Tetragonal Rb2PdI6 from first principles

The starting structure is a calculated one from the Open Quantum Materials Database.

Method
Structure relaxed by HSE06 in the program VASP. Also run on that structure: LAK (VASP). Relaxed separately: r2SCAN (VASP) and PBEsol (GPAW).

Computing times, on virtual CPUs of a shared Intel Xeon server
Method | k-points | One run
HSE06 (VASP) | 2×2×2 | not given
PBEsol (GPAW) | 5×5×5 | 3 min on 2 CPUs
r2SCAN (VASP) | 5×5×5 | not given
LAK (VASP) | 5×5×5 | not given
mTASK (VASP) | 5×5×5 | not given
One run is the wall time to compute the 9-atom cell from scratch, at fixed geometry with those k-points, plus any analysis of its bands, orbitals and charges, which differs between methods. Semilocal runs correct the energies, forces and stresses of HSE06 (VASP) for a coarse k-mesh, and a single run's time leaves them out.

Spin-orbit coupling is left out of the properties listed below, though the crystal holds I. The formation energy's elemental references include the I2 molecule. The HSE06 k-mesh is coarse, which can put its gap about 0.05 eV off.

Properties
Property | Method and value
Band gap (eV) | HSE06 gives 0.96, r2SCAN gives 0.41, LAK gives 0.53, PBEsol gives 0.32
Formation energy (eV/atom) | HSE06 gives −0.930, r2SCAN gives −1.051, PBEsol gives −0.986
Volume per atom (Å³) | HSE06 gives 41.57, r2SCAN gives 40.12, PBEsol gives 37.24
Bulk modulus (GPa) | PBEsol gives 14
Harmonic-mean electron mass (m_e) | r2SCAN gives 0.466, LAK gives 0.418, PBEsol gives 0.667
Harmonic-mean hole mass (m_e) | PBEsol gives 0.60
Shear modulus (GPa) | PBEsol gives 3
Debye temperature from elasticity (K) | PBEsol gives 82
Highest TO phonon at Γ (cm⁻¹) | PBEsol gives 204

In HSE06 the valence edge is mainly I p; the conduction edge is mainly I p and Pd d.

Experiment
A sample of this composition has been made, with a cell that fits Fm-3m (quoted by Faizan et al., 2021).

Stability
At 0 K, PBEsol finds no imaginary vibration at the zone centre. The machine-learned potential SevenNet-0 relaxes the crystal into a higher symmetry, or very nearly so.

Structure
Tetragonal, I4/m (No. 87), with a = 7.974 Å, c = 11.767 Å
Rb 4d (0, 1/2, 1/4)
Pd 2a (0, 0, 0)
I 4e (0, 0, 0.2277), 8h (0.206, 0.266, 0)

Pd has 6 I at 2.68 Å.